Relaxed structures: Cd3SSe2

Films of Cd3SSe2 with (001) faces were cut to different thicknesses. Each has the bulk's composition, and bare surfaces. Indices refer to the conventional cell of the ordered crystal (Immm). On the cubic axes of the simpler crystal in which S and Se aren't told apart, (001) is of the type {110}. The in-plane lattice was held at the bulk's, and all atoms relaxed.

The (001) surface of Cd3SSe2 (Immm), 5.9 Å film, relaxed in r2SCAN (VASP):
6
Lattice="5.6193 0 0 0 3.9678 0 0 0 16.9658" pbc="T T F"
Se 2.81 0 6.483
Cd 0 0 6.714
S 0 1.984 8.483
Cd 2.81 1.984 8.483
Cd 0 0 10.252
Se 2.81 0 10.482

The (001) surface of Cd3SSe2 (Immm), 5.9 Å film, relaxed in PBEsol (GPAW):
6
Lattice="5.5595 0 0 0 3.9021 0 0 0 16.9658" pbc="T T F"
Se 2.78 0 6.507
Cd 0 0 6.728
S 0 1.951 8.483
Cd 2.78 1.951 8.483
Cd 0 0 10.237
Se 2.78 0 10.459

The (001) surface of Cd3SSe2 (Immm), 11.8 Å film, relaxed in r2SCAN (VASP):
12
Lattice="5.6193 0 0 0 3.9678 0 0 0 22.8767" pbc="T T F"
Se 2.81 0 6.366
Cd 0 0 6.831
Cd 2.81 1.984 8.204
S 0 1.984 8.477
Se 2.81 0 10.393
Cd 0 0 10.541
Cd 2.81 1.984 12.336
Se 0 1.984 12.484
S 2.81 0 14.4
Cd 0 0 14.673
Cd 2.81 1.984 16.045
Se 0 1.984 16.511

The (001) surface of Cd3SSe2 (Immm), 11.8 Å film, relaxed in PBEsol (GPAW):
12
Lattice="5.5595 0 0 0 3.9021 0 0 0 22.8767" pbc="T T F"
Se 2.78 0 6.441
Cd 0 0 6.858
Cd 2.78 1.951 8.289
S 0 1.951 8.519
Se 2.78 0 10.405
Cd 0 0 10.51
Cd 2.78 1.951 12.367
Se 0 1.951 12.472
S 2.78 0 14.358
Cd 0 0 14.588
Cd 2.78 1.951 16.019
Se 0 1.951 16.436

The (001) surface of Cd3SSe2 (Immm), 17.7 Å film, relaxed in r2SCAN (VASP):
18
Lattice="5.6193 0 0 0 3.9678 0 0 0 28.7876" pbc="T T F"
Se 2.81 0 6.38
Cd 0 0 6.767
Cd 2.81 1.984 8.251
S 0 1.984 8.434
Cd 0 0 10.418
Se 2.81 0 10.406
Se 0 1.984 12.409
Cd 2.81 1.984 12.462
Cd 0 0 14.394
S 2.81 0 14.394
Cd 2.81 1.984 16.326
Se 0 1.984 16.378
Cd 0 0 18.37
Se 2.81 0 18.382
S 0 1.984 20.354
Cd 2.81 1.984 20.537
Cd 0 0 22.02
Se 2.81 0 22.407

The (001) surface of Cd3SSe2 (Immm), 17.7 Å film, relaxed in PBEsol (GPAW):
18
Lattice="5.5595 0 0 0 3.9021 0 0 0 28.7876" pbc="T T F"
Se 2.78 0 6.48
Cd 0 0 6.833
Cd 2.78 1.951 8.349
S 0 1.951 8.499
Cd 0 0 10.444
Se 2.78 0 10.444
Se 0 1.951 12.425
Cd 2.78 1.951 12.497
Cd 0 0 14.394
S 2.78 0 14.394
Cd 2.78 1.951 16.291
Se 0 1.951 16.363
Cd 0 0 18.343
Se 2.78 0 18.343
S 0 1.951 20.288
Cd 2.78 1.951 20.439
Cd 0 0 21.954
Se 2.78 0 22.307
